Relaxed structures: C3H9Br2IS

Hydrostatic pressure was applied to C3H9Br2IS. The atoms and the lattice relaxed at each pressure.

C3H9Br2IS (C2/c), relaxed in HSE06 (our DFT code) (doubtful: two programs disagree under PBEsol):
{"group": "C2/c", "cell": {"a": 15.588, "b": 10.117, "c": 15.474, "beta": 114.49}, "sites": [["Br", "8f", 0.0174, 0.2842, 0.4048], ["Br", "8f", 0.1891, 0.1074, 0.8528], ["C", "8f", 0.1511, 0.0028, 0.0801], ["C", "8f", 0.1566, 0.4912, 0.8089], ["C", "8f", 0.2497, 0.231, 0.646], ["H", "8f", 0.0898, 0.4589, 0.2922], ["H", "8f", 0.0938, 0.0525, 0.5262], ["H", "8f", 0.1446, 0.0031, 0.1475], ["H", "8f", 0.1535, 0.1026, 0.0551], ["H", "8f", 0.1541, 0.39, 0.8319], ["H", "8f", 0.1757, 0.4945, 0.7487], ["H", "8f", 0.1842, 0.2169, 0.3373], ["H", "8f", 0.1916, 0.2858, 0.5928], ["H", "8f", 0.2376, 0.2127, 0.7095], ["I", "4b", 0, 0.5, 0], ["I", "4e", 0, 0.108, 0.75], ["S", "8f", 0.2425, 0.4224, 0.4068]]}

C3H9Br2IS (C2/c), relaxed in r2SCAN (our DFT code) (doubtful: two programs disagree under PBEsol):
{"group": "C2/c", "cell": {"a": 14.98, "b": 9.917, "c": 14.984, "beta": 114.93}, "sites": [["Br", "8f", 0.0113, 0.2788, 0.3964], ["Br", "8f", 0.1987, 0.1063, 0.8624], ["C", "8f", 0.1457, 0.0024, 0.0764], ["C", "8f", 0.155, 0.4874, 0.8071], ["C", "8f", 0.2497, 0.2646, 0.3513], ["H", "8f", 0.0844, 0.4629, 0.2866], ["H", "8f", 0.0858, 0.054, 0.5205], ["H", "8f", 0.1394, 0.0033, 0.1462], ["H", "8f", 0.1488, 0.1041, 0.0505], ["H", "8f", 0.1536, 0.3851, 0.833], ["H", "8f", 0.177, 0.4891, 0.7465], ["H", "8f", 0.1795, 0.2137, 0.3311], ["H", "8f", 0.1914, 0.2943, 0.5936], ["H", "8f", 0.2361, 0.2148, 0.7129], ["I", "4b", 0, 0.5, 0], ["I", "4e", 0, 0.1072, 0.75], ["S", "8f", 0.2426, 0.4199, 0.4086]]}

C3H9Br2IS (C2/c), relaxed in r2SCAN+SOC (our DFT code):
{"group": "C2/c", "cell": {"a": 15.004, "b": 9.893, "c": 14.954, "beta": 114.75}, "sites": [["Br", "8f", 0.0114, 0.2756, 0.3976], ["Br", "8f", 0.1987, 0.1083, 0.8627], ["C", "8f", 0.1483, 0.0044, 0.0783], ["C", "8f", 0.1526, 0.49, 0.8072], ["C", "8f", 0.2498, 0.2636, 0.3516], ["H", "8f", 0.0832, 0.4575, 0.2869], ["H", "8f", 0.0876, 0.0501, 0.5222], ["H", "8f", 0.1426, 0.0048, 0.1485], ["H", "8f", 0.1493, 0.388, 0.833], ["H", "8f", 0.1527, 0.1065, 0.0533], ["H", "8f", 0.1745, 0.4899, 0.7463], ["H", "8f", 0.1807, 0.2107, 0.3329], ["H", "8f", 0.1901, 0.2939, 0.5937], ["H", "8f", 0.2374, 0.2154, 0.7137], ["I", "4b", 0, 0.5, 0], ["I", "4e", 0, 0.109, 0.75], ["S", "8f", 0.2417, 0.4192, 0.4086]]}

C3H9Br2IS (C2/c), relaxed in rev-vdW-DF2 (CP2K):
{"group": "C2/c", "cell": {"a": 14.894, "b": 9.675, "c": 14.607, "beta": 115.04}, "sites": [["Br", "8f", 0.015, 0.2618, 0.3988], ["Br", "8f", 0.2039, 0.1147, 0.8726], ["C", "8f", 0.1456, 0.4939, 0.8054], ["C", "8f", 0.1512, 0.0096, 0.0874], ["C", "8f", 0.2491, 0.2567, 0.3445], ["H", "8f", 0.0778, 0.4451, 0.2851], ["H", "8f", 0.0852, 0.0427, 0.5316], ["H", "8f", 0.1389, 0.3916, 0.8347], ["H", "8f", 0.151, 0.0104, 0.1626], ["H", "8f", 0.1574, 0.1145, 0.0618], ["H", "8f", 0.1653, 0.4856, 0.7411], ["H", "8f", 0.1807, 0.1988, 0.3297], ["H", "8f", 0.1863, 0.3009, 0.6019], ["H", "8f", 0.244, 0.2188, 0.7258], ["I", "4b", 0, 0.5, 0], ["I", "4e", 0, 0.115, 0.75], ["S", "8f", 0.2422, 0.4145, 0.4075]]}

C3H9Br2IS (C2/c), at 2 GPa, relaxed in HSE06 (our DFT code) (doubtful: two programs disagree under PBEsol):
{"group": "C2/c", "cell": {"a": 14.416, "b": 9.442, "c": 14.089, "beta": 113.81}, "sites": [["Br", "8f", 0.0124, 0.2608, 0.402], ["Br", "8f", 0.1989, 0.1221, 0.8751], ["C", "8f", 0.1438, 0.4994, 0.8025], ["C", "8f", 0.1517, 0.0062, 0.092], ["C", "8f", 0.2488, 0.2487, 0.3442], ["H", "8f", 0.075, 0.4404, 0.2853], ["H", "8f", 0.0848, 0.0455, 0.5358], ["H", "8f", 0.1379, 0.3939, 0.8307], ["H", "8f", 0.1509, 0.0061, 0.1688], ["H", "8f", 0.1587, 0.1128, 0.0665], ["H", "8f", 0.1628, 0.495, 0.7352], ["H", "8f", 0.1797, 0.1905, 0.3311], ["H", "8f", 0.186, 0.3087, 0.6013], ["H", "8f", 0.2435, 0.2294, 0.7282], ["I", "4b", 0, 0.5, 0], ["I", "4e", 0, 0.1229, 0.75], ["S", "8f", 0.2411, 0.4104, 0.405]]}

C3H9Br2IS (C2/c), at 2 GPa, relaxed in PBEsol (our DFT code) (doubtful: two programs disagree under PBEsol):
{"group": "C2/c", "cell": {"a": 14.034, "b": 9.222, "c": 13.802, "beta": 114.23}, "sites": [["Br", "8f", 0.0155, 0.2579, 0.3973], ["Br", "8f", 0.2062, 0.1191, 0.878], ["C", "8f", 0.143, 0.4951, 0.7985], ["C", "8f", 0.1489, 0.0123, 0.0871], ["C", "8f", 0.2489, 0.2519, 0.6555], ["H", "8f", 0.0721, 0.4386, 0.2736], ["H", "8f", 0.0798, 0.0354, 0.5234], ["H", "8f", 0.1321, 0.3879, 0.8275], ["H", "8f", 0.1436, 0.0059, 0.1644], ["H", "8f", 0.1607, 0.1244, 0.0674], ["H", "8f", 0.1688, 0.4861, 0.7334], ["H", "8f", 0.1791, 0.1866, 0.3285], ["H", "8f", 0.1813, 0.3111, 0.5979], ["H", "8f", 0.2395, 0.227, 0.7292], ["I", "4b", 0, 0.5, 0], ["I", "4e", 0, 0.1179, 0.75], ["S", "8f", 0.2403, 0.4122, 0.4069]]}

C3H9Br2IS (C2/c), at 2 GPa, relaxed in r2SCAN (our DFT code) (doubtful: two programs disagree under PBEsol):
{"group": "C2/c", "cell": {"a": 14.256, "b": 9.345, "c": 13.879, "beta": 113.52}, "sites": [["Br", "8f", 0.0129, 0.2541, 0.4018], ["Br", "8f", 0.2019, 0.1245, 0.8791], ["C", "8f", 0.141, 0.4977, 0.3012], ["C", "8f", 0.1536, 0.0082, 0.0948], ["C", "8f", 0.2487, 0.2443, 0.3423], ["H", "8f", 0.0735, 0.4312, 0.2794], ["H", "8f", 0.0845, 0.039, 0.537], ["H", "8f", 0.13, 0.3994, 0.8316], ["H", "8f", 0.1536, 0.0055, 0.173], ["H", "8f", 0.1636, 0.4901, 0.7354], ["H", "8f", 0.164, 0.1162, 0.0718], ["H", "8f", 0.1797, 0.1841, 0.3305], ["H", "8f", 0.1846, 0.3129, 0.6036], ["H", "8f", 0.2452, 0.2322, 0.7318], ["I", "4b", 0, 0.5, 0], ["I", "4e", 0, 0.1252, 0.75], ["S", "8f", 0.2402, 0.4071, 0.4053]]}

C3H9Br2IS (C2/c), at 2 GPa, relaxed in r2SCAN+SOC (our DFT code):
{"group": "C2/c", "cell": {"a": 14.35, "b": 9.439, "c": 13.918, "beta": 116.11}, "sites": [["Br", "8f", 0.0097, 0.2578, 0.3989], ["Br", "8f", 0.2079, 0.121, 0.8809], ["C", "8f", 0.1432, 0.4954, 0.8168], ["C", "8f", 0.148, 0.0003, 0.0939], ["C", "8f", 0.243, 0.2463, 0.3371], ["H", "8f", 0.0724, 0.4495, 0.3034], ["H", "8f", 0.0766, 0.0567, 0.5468], ["H", "8f", 0.1472, 0.3925, 0.8536], ["H", "8f", 0.148, 0.103, 0.0586], ["H", "8f", 0.152, 0.4858, 0.7432], ["H", "8f", 0.1616, 0.0102, 0.1769], ["H", "8f", 0.1739, 0.1887, 0.3279], ["H", "8f", 0.1881, 0.3152, 0.6139], ["H", "8f", 0.2404, 0.2742, 0.2601], ["I", "4b", 0, 0.5, 0], ["I", "4e", 0, 0.1231, 0.75], ["S", "8f", 0.2478, 0.4023, 0.4113]]}

C3H9Br2IS (C2/c), at 4 GPa, relaxed in HSE06 (our DFT code) (doubtful: two programs disagree under PBEsol):
{"group": "C2/c", "cell": {"a": 14.032, "b": 9.272, "c": 13.569, "beta": 116.11}, "sites": [["Br", "8f", 0.0103, 0.2571, 0.399], ["Br", "8f", 0.2088, 0.1222, 0.8831], ["C", "8f", 0.1427, 0.4943, 0.8164], ["C", "8f", 0.146, 0.0002, 0.5949], ["C", "8f", 0.2427, 0.2431, 0.3356], ["H", "8f", 0.0702, 0.4512, 0.3043], ["H", "8f", 0.0732, 0.0598, 0.5499], ["H", "8f", 0.1438, 0.1029, 0.0559], ["H", "8f", 0.1484, 0.3894, 0.8544], ["H", "8f", 0.15, 0.4853, 0.7401], ["H", "8f", 0.162, 0.0133, 0.1802], ["H", "8f", 0.1727, 0.1844, 0.3274], ["H", "8f", 0.1866, 0.3193, 0.615], ["H", "8f", 0.2389, 0.271, 0.2562], ["I", "4b", 0, 0.5, 0], ["I", "4e", 0, 0.1248, 0.75], ["S", "8f", 0.2488, 0.4009, 0.4115]]}

C3H9Br2IS (C2/c), at 4 GPa, relaxed in PBEsol (our DFT code) (doubtful: two programs disagree under PBEsol):
{"group": "C2/c", "cell": {"a": 13.758, "b": 8.994, "c": 13.337, "beta": 115.59}, "sites": [["Br", "8f", 0.0169, 0.2515, 0.397], ["Br", "8f", 0.2124, 0.1226, 0.8854], ["C", "8f", 0.139, 0.4938, 0.8065], ["C", "8f", 0.1469, 0.01, 0.0923], ["C", "8f", 0.2466, 0.2416, 0.3367], ["H", "8f", 0.0699, 0.431, 0.2725], ["H", "8f", 0.0715, 0.0427, 0.535], ["H", "8f", 0.1227, 0.3959, 0.846], ["H", "8f", 0.1547, 0.0107, 0.1778], ["H", "8f", 0.1548, 0.1222, 0.0643], ["H", "8f", 0.1634, 0.4617, 0.7412], ["H", "8f", 0.1742, 0.1784, 0.325], ["H", "8f", 0.1811, 0.3214, 0.6094], ["H", "8f", 0.2471, 0.2714, 0.2569], ["I", "4b", 0, 0.5, 0], ["I", "4e", 0, 0.1217, 0.75], ["S", "8f", 0.2451, 0.4044, 0.4109]]}

C3H9Br2IS (C2/c), at 4 GPa, relaxed in r2SCAN (our DFT code) (doubtful: two programs disagree under PBEsol):
{"group": "C2/c", "cell": {"a": 13.966, "b": 9.215, "c": 13.468, "beta": 116.22}, "sites": [["Br", "8f", 0.01, 0.2536, 0.397], ["Br", "8f", 0.2123, 0.1225, 0.8841], ["C", "8f", 0.1419, 0.4941, 0.8172], ["C", "8f", 0.1462, 0.0018, 0.0947], ["C", "8f", 0.2429, 0.2411, 0.3355], ["H", "8f", 0.0692, 0.4488, 0.3021], ["H", "8f", 0.0722, 0.0568, 0.5502], ["H", "8f", 0.1449, 0.1052, 0.0556], ["H", "8f", 0.146, 0.3904, 0.8574], ["H", "8f", 0.1511, 0.4809, 0.7417], ["H", "8f", 0.164, 0.0156, 0.1812], ["H", "8f", 0.1739, 0.1803, 0.3291], ["H", "8f", 0.1848, 0.3201, 0.616], ["H", "8f", 0.2366, 0.2702, 0.2547], ["I", "4b", 0, 0.5, 0], ["I", "4e", 0, 0.126, 0.75], ["S", "8f", 0.2491, 0.3996, 0.4131]]}

C3H9Br2IS (C2/c), at 4 GPa, relaxed in r2SCAN+SOC (our DFT code):
{"group": "C2/c", "cell": {"a": 13.954, "b": 9.216, "c": 13.474, "beta": 116.16}, "sites": [["Br", "8f", 0.0105, 0.2532, 0.3968], ["Br", "8f", 0.2128, 0.1222, 0.8847], ["C", "8f", 0.1421, 0.494, 0.817], ["C", "8f", 0.146, 0.0015, 0.0949], ["C", "8f", 0.2431, 0.2409, 0.3352], ["H", "8f", 0.0691, 0.4505, 0.3031], ["H", "8f", 0.0721, 0.0573, 0.5506], ["H", "8f", 0.1445, 0.1048, 0.0556], ["H", "8f", 0.1476, 0.3895, 0.8566], ["H", "8f", 0.1506, 0.4827, 0.7409], ["H", "8f", 0.1636, 0.0156, 0.1813], ["H", "8f", 0.1732, 0.181, 0.3278], ["H", "8f", 0.1852, 0.3211, 0.6157], ["H", "8f", 0.238, 0.2699, 0.255], ["I", "4b", 0, 0.5, 0], ["I", "4e", 0, 0.1263, 0.75], ["S", "8f", 0.249, 0.3994, 0.4128]]}

C3H9Br2IS (C2/c), at 4 GPa, relaxed in rev-vdW-DF2 (CP2K):
{"group": "C2/c", "cell": {"a": 13.999, "b": 9.147, "c": 13.45, "beta": 116.75}, "sites": [["Br", "8f", 0.0136, 0.2486, 0.3942], ["Br", "8f", 0.2182, 0.1214, 0.887], ["C", "8f", 0.1414, 0.4914, 0.8172], ["C", "8f", 0.1449, 0.005, 0.0946], ["C", "8f", 0.2434, 0.2415, 0.3334], ["H", "8f", 0.0689, 0.4458, 0.297], ["H", "8f", 0.0702, 0.056, 0.552], ["H", "8f", 0.1415, 0.1092, 0.0528], ["H", "8f", 0.1418, 0.3895, 0.8601], ["H", "8f", 0.1528, 0.471, 0.7429], ["H", "8f", 0.1655, 0.0212, 0.1826], ["H", "8f", 0.1758, 0.1768, 0.3293], ["H", "8f", 0.1817, 0.3188, 0.6198], ["H", "8f", 0.2329, 0.2731, 0.2507], ["I", "4b", 0, 0.5, 0], ["I", "4e", 0, 0.1249, 0.75], ["S", "8f", 0.2495, 0.0997, 0.5852]]}
